Relaxed structures: HfZrTi2O8

Biaxial strain was applied to HfZrTi2O8 in the (001) plane. Positive strain is tensile. Indices refer to the conventional cell of the ordered crystal (Pmmm). The atoms and the rest of the lattice relaxed, so that the only stress is the imposed one.

HfZrTi2O8 (Pmmm), -2% biaxial strain in the (001) plane, relaxed in PBE:
{"group": "Pmmm", "cell": {"a": 3.061, "b": 6.598, "c": 6.821}, "sites": [["Hf", "1c", 0, 0, 0.5], ["O", "2o", 0.5, 0.3152, 0], ["O", "2p", 0.5, 0.2066, 0.5], ["O", "2q", 0, 0, 0.1989], ["O", "2r", 0, 0.5, 0.3055], ["Ti", "1e", 0, 0.5, 0], ["Ti", "1h", 0.5, 0.5, 0.5], ["Zr", "1b", 0.5, 0, 0]]}

HfZrTi2O8 (Pmmm), -1% biaxial strain in the (001) plane, relaxed in PBE:
{"group": "Pmmm", "cell": {"a": 3.093, "b": 6.666, "c": 6.795}, "sites": [["Hf", "1c", 0, 0, 0.5], ["O", "2o", 0.5, 0.3155, 0], ["O", "2p", 0.5, 0.206, 0.5], ["O", "2q", 0, 0, 0.1979], ["O", "2r", 0, 0.5, 0.3061], ["Ti", "1e", 0, 0.5, 0], ["Ti", "1h", 0.5, 0.5, 0.5], ["Zr", "1b", 0.5, 0, 0]]}

HfZrTi2O8 (Pmmm), +1% biaxial strain in the (001) plane, relaxed in PBE:
{"group": "Pmmm", "cell": {"a": 3.155, "b": 6.744, "c": 6.8}, "sites": [["Hf", "1e", 0, 0.5, 0], ["O", "2m", 0, 0.196, 0], ["O", "2n", 0, 0.3073, 0.5], ["O", "2s", 0.5, 0, 0.316], ["O", "2t", 0.5, 0.5, 0.2045], ["Ti", "1c", 0, 0, 0.5], ["Ti", "1h", 0.5, 0.5, 0.5], ["Zr", "1b", 0.5, 0, 0]]}

HfZrTi2O8 (Pmmm), +2% biaxial strain in the (001) plane, relaxed in PBE:
{"group": "Pmmm", "cell": {"a": 3.186, "b": 6.718, "c": 6.868}, "sites": [["Hf", "1e", 0, 0.5, 0], ["O", "2m", 0, 0.1951, 0], ["O", "2n", 0, 0.3078, 0.5], ["O", "2s", 0.5, 0, 0.3164], ["O", "2t", 0.5, 0.5, 0.2037], ["Ti", "1c", 0, 0, 0.5], ["Ti", "1h", 0.5, 0.5, 0.5], ["Zr", "1b", 0.5, 0, 0]]}

HfZrTi2O8 (Pmmm), +2% biaxial strain in the (001) plane, other dimensions held, relaxed in PBE:
{"group": "Pmmm", "cell": {"a": 3.186, "b": 6.769, "c": 6.868}, "sites": [["Hf", "1e", 0, 0.5, 0], ["O", "2m", 0, 0.1952, 0], ["O", "2n", 0, 0.3082, 0.5], ["O", "2s", 0.5, 0, 0.3166], ["O", "2t", 0.5, 0.5, 0.2034], ["Ti", "1c", 0, 0, 0.5], ["Ti", "1h", 0.5, 0.5, 0.5], ["Zr", "1b", 0.5, 0, 0]]}
